Cs3KAu4 (Pm-3m)

Cs3KAu4 was built from Cs3RbAu4 (Pm-3m) by replacing Rb by K.

The geometry is from HSE06 (VASP, 450 eV cutoff) under symmetry constraints. Single-point runs followed with mBJ (VASP). Values from r2SCAN (VASP) and the machine-learned potential PET-MAD-S 1.6 follow a separate relaxation.

Computing times, on virtual CPUs of a shared Intel Xeon server
Method | k-points | One run
HSE06 (VASP) | 3×3×3 | 5.9 min on 6 CPUs
r2SCAN (VASP) | 4×4×4 | 3 min on 1 CPU
mBJ (VASP) | 4×4×4 | 3.5 min on 1 CPU
r2SCAN-L (VASP) | 4×4×4 | 2.1 min on 6 CPUs
B3PW91 (VASP) | 2×2×2 | 2.7 min on 4 CPUs
PET-MAD-S 1.6 | n/a | under 1 s on 1 CPU
One run is the wall time to compute the 8-atom cell from scratch, at fixed geometry with those k-points, plus any analysis of its bands, orbitals and charges, which differs between methods. Semilocal runs correct the energies, forces and stresses of HSE06 (VASP) and B3PW91 (VASP) for a coarse k-mesh, and a single run's time leaves them out.

data_Cs3KAu4
_symmetry_space_group_name_H-M 'Pm-3m'
_symmetry_Int_Tables_number 221
_cell_length_a 7.338
_cell_length_b 7.338
_cell_length_c 7.338
_cell_angle_alpha 90
_cell_angle_beta 90
_cell_angle_gamma 90
loop_
_atom_site_label
_atom_site_fract_x
_atom_site_fract_y
_atom_site_fract_z
K1 0 0 0
Cs1 0 0.5 0.5
Au1 0.5 0.5 0.5
Au2 0 0 0.5

Band gap (eV): HSE06 gives 2.11, r2SCAN gives 1.75, mBJ gives 2.19
Formation energy (eV/atom): HSE06 gives −0.225, r2SCAN gives −0.281, PET-MAD-S 1.6 gives −0.251
Volume per atom (Å³): HSE06 gives 49.39, r2SCAN gives 45.83, PET-MAD-S 1.6 gives 44.11
Bulk modulus (GPa): PET-MAD-S 1.6 gives 11
Harmonic-mean electron mass (m_e): r2SCAN gives 0.380, mBJ gives 0.455
Harmonic-mean hole mass (m_e): r2SCAN gives 0.53, mBJ gives 0.69
Shear modulus (GPa): PET-MAD-S 1.6 gives 7
Debye temperature from elasticity (K): PET-MAD-S 1.6 gives 100

In HSE06 the gap is direct. Local-orbital PBEsol+D3 in the program SIESTA disagrees on the formation energy, giving 0.214 eV/atom. LDA in the program GPAW disagrees on the band gap, giving 0.87 eV.

At 0 K, PBEsol in the program VASP finds a vibration that is very soft or unstable, though r2SCAN finds no imaginary vibration at the zone centre.